Relaxed structures: Sn3Si4C3

Biaxial strain was applied to Sn3Si4C3 in the (0001) plane. Positive strain is tensile. Indices refer to the conventional cell of the ordered crystal (R3m). The atoms and the rest of the lattice relaxed, so that the only stress is the imposed one.

Sn3Si4C3 (R3m), relaxed in PBEsol (our DFT code):
{"group": "R3m", "cell": {"a": 3.6, "c": 46.896}, "sites": [["C", "3a", 0, 0, 0.2993], ["C", "3a", 0, 0, 0.4534], ["C", "3a", 0, 0, 0.4868], ["Si", "3a", 0, 0, 0.0572], ["Si", "3a", 0, 0, 0.1072], ["Si", "3a", 0, 0, 0.2598], ["Si", "3a", 0, 0, 0.7046], ["Sn", "3a", 0, 0, 0.6493], ["Sn", "3a", 0, 0, 0.8362], ["Sn", "3a", 0, 0, 0.8962]]}

Sn3Si4C3 (R3m), relaxed in r2SCAN+SOC (our DFT code):
{"group": "R3m", "cell": {"a": 3.652, "c": 46.487}, "sites": [["C", "3a", 0, 0, 0.2989], ["C", "3a", 0, 0, 0.4536], ["C", "3a", 0, 0, 0.4875], ["Si", "3a", 0, 0, 0.0566], ["Si", "3a", 0, 0, 0.1071], ["Si", "3a", 0, 0, 0.2588], ["Si", "3a", 0, 0, 0.7045], ["Sn", "3a", 0, 0, 0.6485], ["Sn", "3a", 0, 0, 0.837], ["Sn", "3a", 0, 0, 0.8975]]}

Sn3Si4C3 (R3m), relaxed in HSE06 (our DFT code):
{"group": "R3m", "cell": {"a": 3.642, "c": 46.302}, "sites": [["C", "3a", 0, 0, 0.2989], ["C", "3a", 0, 0, 0.4537], ["C", "3a", 0, 0, 0.4877], ["Si", "3a", 0, 0, 0.0566], ["Si", "3a", 0, 0, 0.1073], ["Si", "3a", 0, 0, 0.2585], ["Si", "3a", 0, 0, 0.7043], ["Sn", "3a", 0, 0, 0.6481], ["Sn", "3a", 0, 0, 0.8372], ["Sn", "3a", 0, 0, 0.8976]]}

Sn3Si4C3 (R3m), relaxed in HISS (our DFT code):
{"group": "R3m", "cell": {"a": 3.621, "c": 46.044}, "sites": [["C", "3a", 0, 0, 0.512], ["C", "3a", 0, 0, 0.5462], ["C", "3a", 0, 0, 0.7012], ["Si", "3a", 0, 0, 0.2959], ["Si", "3a", 0, 0, 0.7416], ["Si", "3a", 0, 0, 0.8927], ["Si", "3a", 0, 0, 0.9435], ["Sn", "3a", 0, 0, 0.1023], ["Sn", "3a", 0, 0, 0.1626], ["Sn", "3a", 0, 0, 0.352]]}

Sn3Si4C3 (R3m), relaxed in LDA (CP2K):
{"group": "R3m", "cell": {"a": 3.562, "c": 46.219}, "sites": [["C", "3a", 0, 0, 0.2989], ["C", "3a", 0, 0, 0.4539], ["C", "3a", 0, 0, 0.4875], ["Si", "3a", 0, 0, 0.0567], ["Si", "3a", 0, 0, 0.1069], ["Si", "3a", 0, 0, 0.2591], ["Si", "3a", 0, 0, 0.704], ["Sn", "3a", 0, 0, 0.6487], ["Sn", "3a", 0, 0, 0.8374], ["Sn", "3a", 0, 0, 0.8968]]}

Sn3Si4C3 (R3m), +1% biaxial strain in the (0001) plane, relaxed in r2SCAN (our DFT code):
{"group": "R3m", "cell": {"a": 3.69, "c": 46.287}, "sites": [["C", "3a", 0, 0, 0.5124], ["C", "3a", 0, 0, 0.5463], ["C", "3a", 0, 0, 0.7011], ["Si", "3a", 0, 0, 0.2954], ["Si", "3a", 0, 0, 0.7415], ["Si", "3a", 0, 0, 0.8929], ["Si", "3a", 0, 0, 0.9437], ["Sn", "3a", 0, 0, 0.1021], ["Sn", "3a", 0, 0, 0.1629], ["Sn", "3a", 0, 0, 0.3518]]}

Sn3Si4C3 (R3m), +1% biaxial strain in the (0001) plane, relaxed in PBEsol (our DFT code):
{"group": "R3m", "cell": {"a": 3.637, "c": 46.59}, "sites": [["C", "3a", 0, 0, 0.2992], ["C", "3a", 0, 0, 0.4535], ["C", "3a", 0, 0, 0.4871], ["Si", "3a", 0, 0, 0.0569], ["Si", "3a", 0, 0, 0.1073], ["Si", "3a", 0, 0, 0.2594], ["Si", "3a", 0, 0, 0.7047], ["Sn", "3a", 0, 0, 0.649], ["Sn", "3a", 0, 0, 0.8363], ["Sn", "3a", 0, 0, 0.8966]]}

Sn3Si4C3 (R3m), +1% biaxial strain in the (0001) plane, relaxed in r2SCAN+SOC (our DFT code):
{"group": "R3m", "cell": {"a": 3.689, "c": 46.285}, "sites": [["C", "3a", 0, 0, 0.2989], ["C", "3a", 0, 0, 0.4537], ["C", "3a", 0, 0, 0.4876], ["Si", "3a", 0, 0, 0.0563], ["Si", "3a", 0, 0, 0.1071], ["Si", "3a", 0, 0, 0.2585], ["Si", "3a", 0, 0, 0.7046], ["Sn", "3a", 0, 0, 0.6483], ["Sn", "3a", 0, 0, 0.8371], ["Sn", "3a", 0, 0, 0.8979]]}

Sn3Si4C3 (R3m), +1% biaxial strain in the (0001) plane, relaxed in HSE06 (our DFT code):
{"group": "R3m", "cell": {"a": 3.68, "c": 46.125}, "sites": [["C", "3a", 0, 0, 0.299], ["C", "3a", 0, 0, 0.4538], ["C", "3a", 0, 0, 0.4878], ["Si", "3a", 0, 0, 0.0563], ["Si", "3a", 0, 0, 0.1072], ["Si", "3a", 0, 0, 0.2584], ["Si", "3a", 0, 0, 0.7044], ["Sn", "3a", 0, 0, 0.648], ["Sn", "3a", 0, 0, 0.8372], ["Sn", "3a", 0, 0, 0.8979]]}

Sn3Si4C3 (R3m), +1% biaxial strain in the (0001) plane, relaxed in HISS (our DFT code):
{"group": "R3m", "cell": {"a": 3.657, "c": 45.884}, "sites": [["C", "3a", 0, 0, 0.2989], ["C", "3a", 0, 0, 0.4538], ["C", "3a", 0, 0, 0.488], ["Si", "3a", 0, 0, 0.0563], ["Si", "3a", 0, 0, 0.1073], ["Si", "3a", 0, 0, 0.2583], ["Si", "3a", 0, 0, 0.7043], ["Sn", "3a", 0, 0, 0.6479], ["Sn", "3a", 0, 0, 0.8373], ["Sn", "3a", 0, 0, 0.8979]]}

Sn3Si4C3 (R3m), +1% biaxial strain in the (0001) plane, relaxed in LDA (CP2K):
{"group": "R3m", "cell": {"a": 3.595, "c": 45.938}, "sites": [["C", "3a", 0, 0, 0.5123], ["C", "3a", 0, 0, 0.5461], ["C", "3a", 0, 0, 0.7012], ["Si", "3a", 0, 0, 0.2959], ["Si", "3a", 0, 0, 0.7414], ["Si", "3a", 0, 0, 0.8929], ["Si", "3a", 0, 0, 0.9435], ["Sn", "3a", 0, 0, 0.1027], ["Sn", "3a", 0, 0, 0.1626], ["Sn", "3a", 0, 0, 0.3515]]}

Sn3Si4C3 (R3m), +2% biaxial strain in the (0001) plane, relaxed in r2SCAN (our DFT code):
{"group": "R3m", "cell": {"a": 3.726, "c": 46.13}, "sites": [["C", "3a", 0, 0, 0.5123], ["C", "3a", 0, 0, 0.5462], ["C", "3a", 0, 0, 0.701], ["Si", "3a", 0, 0, 0.2953], ["Si", "3a", 0, 0, 0.7417], ["Si", "3a", 0, 0, 0.893], ["Si", "3a", 0, 0, 0.944], ["Sn", "3a", 0, 0, 0.1018], ["Sn", "3a", 0, 0, 0.1628], ["Sn", "3a", 0, 0, 0.3519]]}

Sn3Si4C3 (R3m), +2% biaxial strain in the (0001) plane, relaxed in PBEsol (our DFT code):
{"group": "R3m", "cell": {"a": 3.673, "c": 46.295}, "sites": [["C", "3a", 0, 0, 0.2992], ["C", "3a", 0, 0, 0.4536], ["C", "3a", 0, 0, 0.4873], ["Si", "3a", 0, 0, 0.0567], ["Si", "3a", 0, 0, 0.1074], ["Si", "3a", 0, 0, 0.259], ["Si", "3a", 0, 0, 0.7048], ["Sn", "3a", 0, 0, 0.6486], ["Sn", "3a", 0, 0, 0.8364], ["Sn", "3a", 0, 0, 0.8971]]}

Sn3Si4C3 (R3m), +2% biaxial strain in the (0001) plane, relaxed in r2SCAN+SOC (our DFT code):
{"group": "R3m", "cell": {"a": 3.725, "c": 46.125}, "sites": [["C", "3a", 0, 0, 0.299], ["C", "3a", 0, 0, 0.4538], ["C", "3a", 0, 0, 0.4877], ["Si", "3a", 0, 0, 0.056], ["Si", "3a", 0, 0, 0.107], ["Si", "3a", 0, 0, 0.2583], ["Si", "3a", 0, 0, 0.7047], ["Sn", "3a", 0, 0, 0.6481], ["Sn", "3a", 0, 0, 0.8372], ["Sn", "3a", 0, 0, 0.8982]]}

Sn3Si4C3 (R3m), +2% biaxial strain in the (0001) plane, relaxed in HSE06 (our DFT code):
{"group": "R3m", "cell": {"a": 3.716, "c": 45.986}, "sites": [["C", "3a", 0, 0, 0.5121], ["C", "3a", 0, 0, 0.5462], ["C", "3a", 0, 0, 0.7009], ["Si", "3a", 0, 0, 0.2955], ["Si", "3a", 0, 0, 0.7417], ["Si", "3a", 0, 0, 0.8929], ["Si", "3a", 0, 0, 0.944], ["Sn", "3a", 0, 0, 0.1018], ["Sn", "3a", 0, 0, 0.1628], ["Sn", "3a", 0, 0, 0.3521]]}

Sn3Si4C3 (R3m), +2% biaxial strain in the (0001) plane, relaxed in HISS (our DFT code):
{"group": "R3m", "cell": {"a": 3.693, "c": 45.742}, "sites": [["C", "3a", 0, 0, 0.299], ["C", "3a", 0, 0, 0.4539], ["C", "3a", 0, 0, 0.4881], ["Si", "3a", 0, 0, 0.056], ["Si", "3a", 0, 0, 0.1072], ["Si", "3a", 0, 0, 0.2582], ["Si", "3a", 0, 0, 0.7044], ["Sn", "3a", 0, 0, 0.6478], ["Sn", "3a", 0, 0, 0.8372], ["Sn", "3a", 0, 0, 0.8982]]}

Sn3Si4C3 (R3m), +2% biaxial strain in the (0001) plane, relaxed in LDA (CP2K):
{"group": "R3m", "cell": {"a": 3.631, "c": 45.656}, "sites": [["C", "3a", 0, 0, 0.2988], ["C", "3a", 0, 0, 0.4539], ["C", "3a", 0, 0, 0.4879], ["Si", "3a", 0, 0, 0.0563], ["Si", "3a", 0, 0, 0.1073], ["Si", "3a", 0, 0, 0.2583], ["Si", "3a", 0, 0, 0.7042], ["Sn", "3a", 0, 0, 0.6482], ["Sn", "3a", 0, 0, 0.8374], ["Sn", "3a", 0, 0, 0.8977]]}

Sn3Si4C3 (R3m), +3% biaxial strain in the (0001) plane, relaxed in r2SCAN (our DFT code):
{"group": "R3m", "cell": {"a": 3.763, "c": 45.994}, "sites": [["C", "3a", 0, 0, 0.299], ["C", "3a", 0, 0, 0.4539], ["C", "3a", 0, 0, 0.4878], ["Si", "3a", 0, 0, 0.0558], ["Si", "3a", 0, 0, 0.1069], ["Si", "3a", 0, 0, 0.2582], ["Si", "3a", 0, 0, 0.7048], ["Sn", "3a", 0, 0, 0.6479], ["Sn", "3a", 0, 0, 0.8373], ["Sn", "3a", 0, 0, 0.8985]]}

Sn3Si4C3 (R3m), +3% biaxial strain in the (0001) plane, relaxed in PBEsol (our DFT code):
{"group": "R3m", "cell": {"a": 3.709, "c": 46.076}, "sites": [["C", "3a", 0, 0, 0.5126], ["C", "3a", 0, 0, 0.5464], ["C", "3a", 0, 0, 0.7008], ["Si", "3a", 0, 0, 0.2951], ["Si", "3a", 0, 0, 0.7413], ["Si", "3a", 0, 0, 0.8926], ["Si", "3a", 0, 0, 0.9436], ["Sn", "3a", 0, 0, 0.1025], ["Sn", "3a", 0, 0, 0.1635], ["Sn", "3a", 0, 0, 0.3516]]}

Sn3Si4C3 (R3m), +3% biaxial strain in the (0001) plane, relaxed in r2SCAN+SOC (our DFT code):
{"group": "R3m", "cell": {"a": 3.762, "c": 45.986}, "sites": [["C", "3a", 0, 0, 0.5122], ["C", "3a", 0, 0, 0.5461], ["C", "3a", 0, 0, 0.701], ["Si", "3a", 0, 0, 0.2952], ["Si", "3a", 0, 0, 0.7418], ["Si", "3a", 0, 0, 0.8931], ["Si", "3a", 0, 0, 0.9442], ["Sn", "3a", 0, 0, 0.1015], ["Sn", "3a", 0, 0, 0.1628], ["Sn", "3a", 0, 0, 0.352]]}

Sn3Si4C3 (R3m), +3% biaxial strain in the (0001) plane, relaxed in HSE06 (our DFT code):
{"group": "R3m", "cell": {"a": 3.753, "c": 45.857}, "sites": [["C", "3a", 0, 0, 0.2991], ["C", "3a", 0, 0, 0.4539], ["C", "3a", 0, 0, 0.4879], ["Si", "3a", 0, 0, 0.0558], ["Si", "3a", 0, 0, 0.1071], ["Si", "3a", 0, 0, 0.2582], ["Si", "3a", 0, 0, 0.7046], ["Sn", "3a", 0, 0, 0.6478], ["Sn", "3a", 0, 0, 0.8372], ["Sn", "3a", 0, 0, 0.8985]]}

Sn3Si4C3 (R3m), +3% biaxial strain in the (0001) plane, relaxed in HISS (our DFT code):
{"group": "R3m", "cell": {"a": 3.729, "c": 45.611}, "sites": [["C", "3a", 0, 0, 0.2991], ["C", "3a", 0, 0, 0.4539], ["C", "3a", 0, 0, 0.4881], ["Si", "3a", 0, 0, 0.0558], ["Si", "3a", 0, 0, 0.1071], ["Si", "3a", 0, 0, 0.2581], ["Si", "3a", 0, 0, 0.7045], ["Sn", "3a", 0, 0, 0.6477], ["Sn", "3a", 0, 0, 0.8373], ["Sn", "3a", 0, 0, 0.8984]]}

Sn3Si4C3 (R3m), +3% biaxial strain in the (0001) plane, relaxed in LDA (CP2K):
{"group": "R3m", "cell": {"a": 3.667, "c": 45.456}, "sites": [["C", "3a", 0, 0, 0.2989], ["C", "3a", 0, 0, 0.4539], ["C", "3a", 0, 0, 0.488], ["Si", "3a", 0, 0, 0.0561], ["Si", "3a", 0, 0, 0.1073], ["Si", "3a", 0, 0, 0.258], ["Si", "3a", 0, 0, 0.7043], ["Sn", "3a", 0, 0, 0.6481], ["Sn", "3a", 0, 0, 0.8374], ["Sn", "3a", 0, 0, 0.898]]}

Sn3Si4C3 (R3m), +3% biaxial strain in the (0001) plane, other dimensions held, relaxed in r2SCAN (our DFT code):
{"group": "R3m", "cell": {"a": 3.763, "c": 46.487}, "sites": [["C", "3a", 0, 0, 0.2988], ["C", "3a", 0, 0, 0.454], ["C", "3a", 0, 0, 0.4876], ["Si", "3a", 0, 0, 0.0559], ["Si", "3a", 0, 0, 0.1069], ["Si", "3a", 0, 0, 0.2583], ["Si", "3a", 0, 0, 0.7047], ["Sn", "3a", 0, 0, 0.6479], ["Sn", "3a", 0, 0, 0.8372], ["Sn", "3a", 0, 0, 0.8985]]}

Sn3Si4C3 (R3m), +3% biaxial strain in the (0001) plane, other dimensions held, relaxed in PBEsol (our DFT code):
{"group": "R3m", "cell": {"a": 3.709, "c": 46.885}, "sites": [["C", "3a", 0, 0, 0.5129], ["C", "3a", 0, 0, 0.5461], ["C", "3a", 0, 0, 0.701], ["Si", "3a", 0, 0, 0.2952], ["Si", "3a", 0, 0, 0.741], ["Si", "3a", 0, 0, 0.8927], ["Si", "3a", 0, 0, 0.9434], ["Sn", "3a", 0, 0, 0.1025], ["Sn", "3a", 0, 0, 0.1636], ["Sn", "3a", 0, 0, 0.3515]]}

Sn3Si4C3 (R3m), +3% biaxial strain in the (0001) plane, other dimensions held, relaxed in r2SCAN+SOC (our DFT code):
{"group": "R3m", "cell": {"a": 3.762, "c": 46.485}, "sites": [["C", "3a", 0, 0, 0.5124], ["C", "3a", 0, 0, 0.546], ["C", "3a", 0, 0, 0.7012], ["Si", "3a", 0, 0, 0.2953], ["Si", "3a", 0, 0, 0.7417], ["Si", "3a", 0, 0, 0.8931], ["Si", "3a", 0, 0, 0.9441], ["Sn", "3a", 0, 0, 0.1015], ["Sn", "3a", 0, 0, 0.1628], ["Sn", "3a", 0, 0, 0.352]]}

Sn3Si4C3 (R3m), +3% biaxial strain in the (0001) plane, other dimensions held, relaxed in HSE06 (our DFT code):
{"group": "R3m", "cell": {"a": 3.753, "c": 46.293}, "sites": [["C", "3a", 0, 0, 0.299], ["C", "3a", 0, 0, 0.454], ["C", "3a", 0, 0, 0.4878], ["Si", "3a", 0, 0, 0.0559], ["Si", "3a", 0, 0, 0.1071], ["Si", "3a", 0, 0, 0.2582], ["Si", "3a", 0, 0, 0.7046], ["Sn", "3a", 0, 0, 0.6477], ["Sn", "3a", 0, 0, 0.8372], ["Sn", "3a", 0, 0, 0.8985]]}

Sn3Si4C3 (R3m), +3% biaxial strain in the (0001) plane, other dimensions held, relaxed in HISS (our DFT code):
{"group": "R3m", "cell": {"a": 3.729, "c": 46.048}, "sites": [["C", "3a", 0, 0, 0.2989], ["C", "3a", 0, 0, 0.454], ["C", "3a", 0, 0, 0.488], ["Si", "3a", 0, 0, 0.0559], ["Si", "3a", 0, 0, 0.1072], ["Si", "3a", 0, 0, 0.2582], ["Si", "3a", 0, 0, 0.7045], ["Sn", "3a", 0, 0, 0.6477], ["Sn", "3a", 0, 0, 0.8372], ["Sn", "3a", 0, 0, 0.8984]]}

Sn3Si4C3 (R3m), +3% biaxial strain in the (0001) plane, other dimensions held, relaxed in LDA (CP2K):
{"group": "R3m", "cell": {"a": 3.667, "c": 46.255}, "sites": [["C", "3a", 0, 0, 0.2986], ["C", "3a", 0, 0, 0.4542], ["C", "3a", 0, 0, 0.4877], ["Si", "3a", 0, 0, 0.0563], ["Si", "3a", 0, 0, 0.1073], ["Si", "3a", 0, 0, 0.2583], ["Si", "3a", 0, 0, 0.7043], ["Sn", "3a", 0, 0, 0.6481], ["Sn", "3a", 0, 0, 0.8373], ["Sn", "3a", 0, 0, 0.898]]}
